Monoclinic NbMoGe2Si2 from first principles

The starting structure is that of MoGe2 (Pnma), with 1/2 of the Mo replaced by Nb and 1/2 of the Ge replaced by Si in one ordered arrangement.

How was it computed?
The geometry is from PBE (GPAW, 550 eV cutoff) under symmetry constraints. Values from the machine-learned potential PET-MAD-S 1.6 follow a separate relaxation.

Computing times, on virtual CPUs of a shared server
Method | k-points | One run
PBE (GPAW) | 5×9×4 | 2.4 min on 8 CPUs
rSCAN (VASP) | 5×9×4 | not given
PET-MAD-S 1.6 | n/a | under 1 s on 1 CPU
One run is the wall time to compute the 12-atom cell from scratch, at fixed geometry with those k-points, plus any analysis of its bands, orbitals and charges, which differs between methods.

The density of states is a broadened average over interpolated bands, and can be 20% or more from the value at the Fermi level itself.

Where are the atoms?
The crystal is monoclinic (Pm). Its primitive cell in fractional coordinates:
a, b, c = 6.338, 3.405, 8.759 Å; α, β, γ = 90°, 89.93°, 90°
Si 0.9213 0 0.3794
Si 0.425 0 0.1201
Si 0.644 0.5 0.4627
Si 0.8658 0 0.9538
Ge 0.0678 0.5 0.6267
Ge 0.5689 0.5 0.8738
Ge 0.3766 0 0.5449
Ge 0.1306 0.5 0.0381
Nb 0.7479 0.5 0.1753
Nb 0.2528 0.5 0.325
Mo 0.2474 0 0.8267
Mo 0.752 0 0.6735

What does the calculation predict?
Property | PBE | PET-MAD-S 1.6
Formation energy (eV/atom) | −0.311 | −0.324
Bulk modulus (GPa) | n/a | 161
Density of states within 0.4 eV of E_F (states/eV per atom) | 0.34 | n/a

What is known of its stability?
At 0 K, PET-MAD-S 1.6 finds no imaginary vibration in a supercell of 24 atoms.